Relaxed structures: Ca4Au2Ge

The amount of Na in Ca4Au2Ge was varied, by putting it in place of one Ca atom (5-fold site) in cells of 28 and 7 atoms. In each cell the atoms and the lattice relaxed.

Ca4Au2Ge (R-3m), relaxed in HSE06:
{"group": "R-3m", "cell": {"a": 5.11, "c": 25.404}, "sites": [["Au", "6c", 0, 0, 0.2463], ["Ca", "6c", 0, 0, 0.1241], ["Ca", "6c", 0, 0, 0.374], ["Ge", "3a", 0, 0, 0]]}

Na substituting for Ca (5-fold site) in Ca4Au2Ge (R-3m), 6.25% Na, relaxed in r2SCAN:
{"group": "R3m", "cell": {"a": 10.108, "c": 25.095}, "sites": [["Au", "3a", 0, 0, 0.2471], ["Au", "3a", 0, 0, 0.7492], ["Au", "9b", 0.008, 0.504, 0.2472], ["Au", "9b", 0.167, 0.3341, 0.0873], ["Ca", "3a", 0, 0, 0.125], ["Ca", "3a", 0, 0, 0.3756], ["Ca", "3a", 0, 0, 0.6255], ["Ca", "9b", 0.0054, 0.5027, 0.6238], ["Ca", "9b", 0.1672, 0.3343, 0.2089], ["Ca", "9b", 0.1672, 0.3344, 0.7074], ["Ca", "9b", 0.1709, 0.3419, 0.4589], ["Ge", "3a", 0, 0, 0.0009], ["Ge", "9b", 0.0026, 0.5013, 0.0002], ["Na", "3a", 0, 0, 0.8753]]}

Na substituting for Ca (5-fold site) in Ca4Au2Ge (R-3m), 6.25% Na, relaxed in PBEsol:
{"group": "R3m", "cell": {"a": 10.024, "c": 24.732}, "sites": [["Au", "3a", 0, 0, 0.2493], ["Au", "3a", 0, 0, 0.7474], ["Au", "9b", 0.0088, 0.5044, 0.2491], ["Au", "9b", 0.1669, 0.3339, 0.0852], ["Ca", "3a", 0, 0, 0.1256], ["Ca", "3a", 0, 0, 0.3767], ["Ca", "3a", 0, 0, 0.6247], ["Ca", "9b", 0.0053, 0.5027, 0.6229], ["Ca", "9b", 0.1672, 0.3344, 0.2084], ["Ca", "9b", 0.1672, 0.3345, 0.7083], ["Ca", "9b", 0.171, 0.3419, 0.4594], ["Ge", "3a", 0, 0, 0.0011], ["Ge", "9b", 0.0028, 0.5014, 0.0002], ["Na", "3a", 0, 0, 0.8748]]}

Na substituting for Ca (5-fold site) in Ca4Au2Ge (R-3m), 6.25% Na, relaxed in HSE06:
{"group": "R3m", "cell": {"a": 10.191, "c": 25.346}, "sites": [["Au", "3a", 0, 0, 0.2475], ["Au", "3a", 0, 0, 0.7486], ["Au", "9b", 0.0082, 0.5041, 0.2474], ["Au", "9b", 0.1671, 0.3342, 0.0871], ["Ca", "3a", 0, 0, 0.1249], ["Ca", "3a", 0, 0, 0.3752], ["Ca", "3a", 0, 0, 0.6258], ["Ca", "9b", 0.0053, 0.5026, 0.6244], ["Ca", "9b", 0.1671, 0.3342, 0.2091], ["Ca", "9b", 0.1672, 0.3344, 0.7069], ["Ca", "9b", 0.171, 0.3421, 0.4587], ["Ge", "3a", 0, 0, 0.0011], ["Ge", "9b", 0.0025, 0.5012, 0.0002], ["Na", "3a", 0, 0, 0.8756]]}

Na substituting for Ca (5-fold site) in Ca4Au2Ge (R-3m), 25% Na, relaxed in r2SCAN:
7
Lattice="-5.0224 0 0 2.5112 -4.3495 0 2.5112 1.4498 8.2688" pbc="T T T"
Ca -2.511 -1.45 1.14
Au 0 -2.9 2.071
Na 0 0 3.097
Ca 0 -2.9 5.083
Au 0 0 6.213
Ca 2.511 -1.45 7.25
Ge 0 -2.9 8.22

Na substituting for Ca (5-fold site) in Ca4Au2Ge (R-3m), 25% Na, relaxed in PBEsol:
7
Lattice="-4.9857 0 0 2.4929 -4.3178 0 2.4929 1.4393 8.1493" pbc="T T T"
Ca -2.493 -1.439 1.149
Au 0 -2.879 1.983
Na 0 0 3.075
Ca 0 -2.879 4.993
Au 0 0 6.184
Ca 2.493 -1.439 7.113
Ge 0 -2.879 8.101

Na substituting for Ca (5-fold site) in Ca4Au2Ge (R-3m), 25% Na, relaxed in HSE06:
7
Lattice="-5.0615 0 0 2.5307 -4.3834 0 2.5307 1.4611 8.358" pbc="T T T"
Ca -2.531 -1.461 1.141
Au 0 -2.922 2.091
Na 0 0 3.129
Ca 0 -2.922 5.139
Au 0 0 6.294
Ca 2.531 -1.461 7.337
Ge 0 -2.922 8.301
